Relaxed structures: SrGa5

Films of SrGa5 with (11-20) faces were cut to different thicknesses. Each has the bulk's composition, and bare surfaces. The in-plane lattice was held at the bulk's, and all atoms relaxed.

The (11-20) surface of SrGa5 (P6/mmm), 4.6 Å film, relaxed in r2SCAN:
12
Lattice="6.95 0 0 0 7.9039 0 0 0 15.2777" pbc="T T F"
Ga 2.181 1.363 6.434
Ga 4.769 1.363 6.434
Ga 2.181 6.541 6.434
Ga 4.769 6.541 6.434
Ga 3.475 3.952 6.539
Sr 0 3.952 6.622
Sr 0 0 8.656
Ga 3.475 0 8.739
Ga 2.181 2.589 8.844
Ga 4.769 2.589 8.844
Ga 2.181 5.315 8.844
Ga 4.769 5.315 8.844

The (11-20) surface of SrGa5 (P6/mmm), 4.6 Å film, relaxed in PBEsol:
12
Lattice="6.7853 0 0 0 7.8902 0 0 0 15.2777" pbc="T T F"
Ga 2.096 1.357 6.436
Ga 4.69 1.357 6.436
Ga 2.096 6.533 6.436
Ga 4.69 6.533 6.436
Ga 3.393 3.945 6.547
Sr 0 3.945 6.6
Sr 0 0 8.678
Ga 3.393 0 8.731
Ga 2.096 2.588 8.842
Ga 4.69 2.588 8.842
Ga 2.096 5.302 8.842
Ga 4.69 5.302 8.842

The (11-20) surface of SrGa5 (P6/mmm), 6.8 Å film, relaxed in r2SCAN:
18
Lattice="6.95 0 0 0 7.9039 0 0 0 17.5554" pbc="T T F"
Ga 2.193 1.336 6.532
Ga 4.757 1.336 6.532
Sr 0 3.952 6.523
Ga 2.193 6.568 6.532
Ga 4.757 6.568 6.532
Ga 3.475 3.952 6.567
Sr 0 0 8.778
Ga 3.475 0 8.778
Ga 2.105 2.63 8.778
Ga 4.845 2.63 8.778
Ga 2.105 5.273 8.778
Ga 4.845 5.273 8.778
Ga 2.193 1.336 11.023
Ga 4.757 1.336 11.023
Sr 0 3.952 11.032
Ga 3.475 3.952 10.989
Ga 2.193 6.568 11.023
Ga 4.757 6.568 11.023

The (11-20) surface of SrGa5 (P6/mmm), 6.8 Å film, relaxed in PBEsol:
18
Lattice="6.7853 0 0 0 7.8902 0 0 0 17.5554" pbc="T T F"
Ga 2.106 1.328 6.531
Ga 4.679 1.328 6.531
Sr 0 3.945 6.526
Ga 2.106 6.562 6.531
Ga 4.679 6.562 6.531
Ga 3.393 3.945 6.58
Sr 0 0 8.778
Ga 3.393 0 8.778
Ga 2.025 2.621 8.778
Ga 4.761 2.621 8.778
Ga 2.025 5.269 8.778
Ga 4.761 5.269 8.778
Ga 2.106 1.328 11.025
Ga 4.679 1.328 11.025
Sr 0 3.945 11.029
Ga 3.393 3.945 10.976
Ga 2.106 6.562 11.025
Ga 4.679 6.562 11.025

The (11-20) surface of SrGa5 (P6/mmm), 9.1 Å film, relaxed in r2SCAN:
24
Lattice="6.95 0 0 0 7.9039 0 0 0 19.8331" pbc="T T F"
Ga 2.176 1.332 6.558
Ga 4.774 1.332 6.558
Sr 0 3.952 6.607
Ga 3.475 3.952 6.637
Ga 2.176 6.572 6.558
Ga 4.774 6.572 6.558
Sr 0 0 8.732
Ga 3.475 0 8.821
Ga 2.087 2.645 8.828
Ga 4.863 2.645 8.828
Ga 2.087 5.259 8.828
Ga 4.863 5.259 8.828
Ga 2.087 1.307 11.005
Ga 4.863 1.307 11.005
Ga 3.475 3.952 11.012
Ga 2.087 6.597 11.005
Ga 4.863 6.597 11.005
Sr 0 3.952 11.101
Sr 0 0 13.227
Ga 3.475 0 13.196
Ga 2.176 2.62 13.275
Ga 4.774 2.62 13.275
Ga 2.176 5.284 13.275
Ga 4.774 5.284 13.275

The (11-20) surface of SrGa5 (P6/mmm), 9.1 Å film, relaxed in PBEsol:
24
Lattice="6.7853 0 0 0 7.8902 0 0 0 19.8331" pbc="T T F"
Ga 2.091 1.329 6.555
Ga 4.695 1.329 6.555
Sr 0 3.945 6.611
Ga 2.091 6.561 6.555
Ga 4.695 6.561 6.555
Ga 3.393 3.945 6.655
Sr 0 0 8.742
Ga 3.393 0 8.824
Ga 2.012 2.635 8.825
Ga 4.774 2.635 8.825
Ga 2.012 5.255 8.825
Ga 4.774 5.255 8.825
Ga 2.012 1.31 11.008
Ga 4.774 1.31 11.008
Ga 3.393 3.945 11.01
Ga 2.012 6.58 11.008
Ga 4.774 6.58 11.008
Sr 0 3.945 11.091
Sr 0 0 13.222
Ga 3.393 0 13.178
Ga 2.091 2.616 13.278
Ga 4.695 2.616 13.278
Ga 2.091 5.274 13.278
Ga 4.695 5.274 13.278
